Relaxed structures: CoNi2Si6

Biaxial strain was applied to CoNi2Si6 in the (0001) plane. Positive strain is tensile. Indices refer to the conventional cell of the ordered crystal (P-3m1). On the cubic axes of the simpler crystal in which Co and Ni aren't told apart, (0001) is of the type {111}. The atoms and the rest of the lattice relaxed, so that the only stress is the imposed one.

CoNi2Si6 (P-3m1), -1.5% biaxial strain in the (0001) plane, relaxed in PBEsol (Quantum ESPRESSO):
{"group": "P-3m1", "cell": {"a": 3.708, "c": 9.414}, "sites": [["Co", "1a", 0, 0, 0], ["Ni", "2d", "1/3", "2/3", 0.666], ["Si", "2c", 0, 0, 0.2413], ["Si", "2d", "1/3", "2/3", 0.4188], ["Si", "2d", "1/3", "2/3", 0.9183]]}

CoNi2Si6 (P-3m1), -3% biaxial strain in the (0001) plane, relaxed in PBEsol (Quantum ESPRESSO):
{"group": "P-3m1", "cell": {"a": 3.651, "c": 9.5}, "sites": [["Co", "1a", 0, 0, 0], ["Ni", "2d", "1/3", "2/3", 0.666], ["Si", "2c", 0, 0, 0.2398], ["Si", "2d", "1/3", "2/3", 0.4205], ["Si", "2d", "1/3", "2/3", 0.9167]]}

CoNi2Si6 (P-3m1), -4.5% biaxial strain in the (0001) plane, relaxed in PBEsol (Quantum ESPRESSO):
{"group": "P-3m1", "cell": {"a": 3.595, "c": 9.617}, "sites": [["Co", "1a", 0, 0, 0], ["Ni", "2d", "1/3", "2/3", 0.6661], ["Si", "2c", 0, 0, 0.2378], ["Si", "2d", "1/3", "2/3", 0.4227], ["Si", "2d", "1/3", "2/3", 0.9146]]}

CoNi2Si6 (P-3m1), -4.5% biaxial strain in the (0001) plane, other dimensions held, relaxed in PBEsol (Quantum ESPRESSO):
{"group": "P-3m1", "cell": {"a": 3.595, "c": 9.33}, "sites": [["Co", "1a", 0, 0, 0], ["Ni", "2d", "1/3", "2/3", 0.6659], ["Si", "2c", 0, 0, 0.2402], ["Si", "2d", "1/3", "2/3", 0.4205], ["Si", "2d", "1/3", "2/3", 0.9163]]}
